Relaxed structures: Mg2Pt6B

In Mg2Pt6B, one Mg atom in 8 was replaced by Ca, Ag or Cd. All runs used one cell of 36 atoms, in which the atoms and the lattice relaxed.

Mg2Pt6B (Fm-3m), relaxed in HSE06:
{"group": "Fm-3m", "cell": {"a": 8.069}, "sites": [["B", "4a", 0, 0, 0], ["Mg", "8c", 0.25, 0.25, 0.25], ["Pt", "24e", 0, 0, 0.257]]}

Mg2Pt6B (Fm-3m), relaxed in HISS:
{"group": "Fm-3m", "cell": {"a": 8.046}, "sites": [["B", "4a", 0, 0, 0], ["Mg", "8c", 0.25, 0.25, 0.25], ["Pt", "24e", 0, 0, 0.2568]]}

Ca substituting for Mg in Mg2Pt6B (Fm-3m), 1 in 8, relaxed in r2SCAN:
{"group": "P-43m", "cell": {"a": 8.111}, "sites": [["B", "4e", 0.2526, 0.2526, 0.7474], ["Ca", "1b", 0.5, 0.5, 0.5], ["Mg", "1a", 0, 0, 0], ["Mg", "3c", 0, 0.5, 0.5], ["Mg", "3d", 0, 0, 0.5], ["Pt", "12i", 0.0057, 0.2485, 0.2485], ["Pt", "12i", 0.2448, 0.2448, 0.4909]]}

Ca substituting for Mg in Mg2Pt6B (Fm-3m), 1 in 8, relaxed in PBEsol:
{"group": "P-43m", "cell": {"a": 8.074}, "sites": [["B", "4e", 0.2524, 0.2524, 0.7477], ["Ca", "1b", 0.5, 0.5, 0.5], ["Mg", "1a", 0, 0, 0], ["Mg", "3c", 0, 0.5, 0.5], ["Mg", "3d", 0, 0, 0.5], ["Pt", "12i", 0.0061, 0.2486, 0.2486], ["Pt", "12i", 0.2454, 0.2454, 0.4907]]}

Ca substituting for Mg in Mg2Pt6B (Fm-3m), 1 in 8, relaxed in HSE06:
{"group": "P-43m", "cell": {"a": 8.099}, "sites": [["B", "4e", 0.2517, 0.2517, 0.7483], ["Ca", "1b", 0.5, 0.5, 0.5], ["Mg", "1a", 0, 0, 0], ["Mg", "3c", 0, 0.5, 0.5], ["Mg", "3d", 0, 0, 0.5], ["Pt", "12i", 0.0058, 0.2487, 0.2487], ["Pt", "12i", 0.245, 0.245, 0.4918]]}

Ca substituting for Mg in Mg2Pt6B (Fm-3m), 1 in 8, relaxed in HISS:
{"group": "P-43m", "cell": {"a": 8.076}, "sites": [["B", "4e", 0.2515, 0.2515, 0.7485], ["Ca", "1b", 0.5, 0.5, 0.5], ["Mg", "1a", 0, 0, 0], ["Mg", "3c", 0, 0.5, 0.5], ["Mg", "3d", 0, 0, 0.5], ["Pt", "12i", 0.0056, 0.2487, 0.2487], ["Pt", "12i", 0.2451, 0.2451, 0.4922]]}

Ag substituting for Mg in Mg2Pt6B (Fm-3m), 1 in 8, relaxed in r2SCAN:
{"group": "P-43m", "cell": {"a": 8.09}, "sites": [["Ag", "1b", 0.5, 0.5, 0.5], ["B", "4e", 0.2519, 0.2519, 0.7481], ["Mg", "1a", 0, 0, 0], ["Mg", "3c", 0, 0.5, 0.5], ["Mg", "3d", 0, 0, 0.5], ["Pt", "12i", 0.0064, 0.2493, 0.2493], ["Pt", "12i", 0.2478, 0.2478, 0.4912]]}

Ag substituting for Mg in Mg2Pt6B (Fm-3m), 1 in 8, relaxed in PBEsol:
{"group": "P-43m", "cell": {"a": 8.054}, "sites": [["Ag", "1b", 0.5, 0.5, 0.5], ["B", "4e", 0.2514, 0.2514, 0.7486], ["Mg", "1a", 0, 0, 0], ["Mg", "3c", 0, 0.5, 0.5], ["Mg", "3d", 0, 0, 0.5], ["Pt", "12i", 0.0069, 0.2496, 0.2496], ["Pt", "12i", 0.2485, 0.2485, 0.4913]]}

Ag substituting for Mg in Mg2Pt6B (Fm-3m), 1 in 8, relaxed in HSE06:
{"group": "P-43m", "cell": {"a": 8.076}, "sites": [["Ag", "1b", 0.5, 0.5, 0.5], ["B", "4e", 0.2518, 0.2518, 0.7482], ["Mg", "1a", 0, 0, 0], ["Mg", "3c", 0, 0.5, 0.5], ["Mg", "3d", 0, 0, 0.5], ["Pt", "12i", 0.0061, 0.2494, 0.2494], ["Pt", "12i", 0.2477, 0.2477, 0.4918]]}

Ag substituting for Mg in Mg2Pt6B (Fm-3m), 1 in 8, relaxed in HISS:
{"group": "P-43m", "cell": {"a": 8.054}, "sites": [["Ag", "1b", 0.5, 0.5, 0.5], ["B", "4e", 0.2518, 0.2518, 0.7482], ["Mg", "1a", 0, 0, 0], ["Mg", "3c", 0, 0.5, 0.5], ["Mg", "3d", 0, 0, 0.5], ["Pt", "12i", 0.0059, 0.2494, 0.2494], ["Pt", "12i", 0.2476, 0.2476, 0.4921]]}

Cd substituting for Mg in Mg2Pt6B (Fm-3m), 1 in 8, relaxed in r2SCAN:
{"group": "P-43m", "cell": {"a": 8.097}, "sites": [["B", "4e", 0.2506, 0.2506, 0.7494], ["Cd", "1b", 0.5, 0.5, 0.5], ["Mg", "1a", 0, 0, 0], ["Mg", "3c", 0, 0.5, 0.5], ["Mg", "3d", 0, 0, 0.5], ["Pt", "12i", 0.0069, 0.2494, 0.2494], ["Pt", "12i", 0.2476, 0.2476, 0.4921]]}

Cd substituting for Mg in Mg2Pt6B (Fm-3m), 1 in 8, relaxed in PBEsol:
{"group": "P-43m", "cell": {"a": 8.061}, "sites": [["B", "4e", 0.2504, 0.2504, 0.7496], ["Cd", "1b", 0.5, 0.5, 0.5], ["Mg", "1a", 0, 0, 0], ["Mg", "3c", 0, 0.5, 0.5], ["Mg", "3d", 0, 0, 0.5], ["Pt", "12i", 0.0073, 0.2495, 0.2495], ["Pt", "12i", 0.248, 0.248, 0.4919]]}

Cd substituting for Mg in Mg2Pt6B (Fm-3m), 1 in 8, relaxed in HSE06:
{"group": "P-43m", "cell": {"a": 8.084}, "sites": [["B", "4e", 0.2504, 0.2504, 0.7496], ["Cd", "1b", 0.5, 0.5, 0.5], ["Mg", "1a", 0, 0, 0], ["Mg", "3c", 0, 0.5, 0.5], ["Mg", "3d", 0, 0, 0.5], ["Pt", "12i", 0.0066, 0.2494, 0.2494], ["Pt", "12i", 0.2477, 0.2477, 0.4927]]}

Cd substituting for Mg in Mg2Pt6B (Fm-3m), 1 in 8, relaxed in HISS:
{"group": "P-43m", "cell": {"a": 8.06}, "sites": [["B", "4e", 0.2504, 0.2504, 0.7496], ["Cd", "1b", 0.5, 0.5, 0.5], ["Mg", "1a", 0, 0, 0], ["Mg", "3c", 0, 0.5, 0.5], ["Mg", "3d", 0, 0, 0.5], ["Pt", "12i", 0.0064, 0.2494, 0.2494], ["Pt", "12i", 0.2478, 0.2478, 0.4929]]}
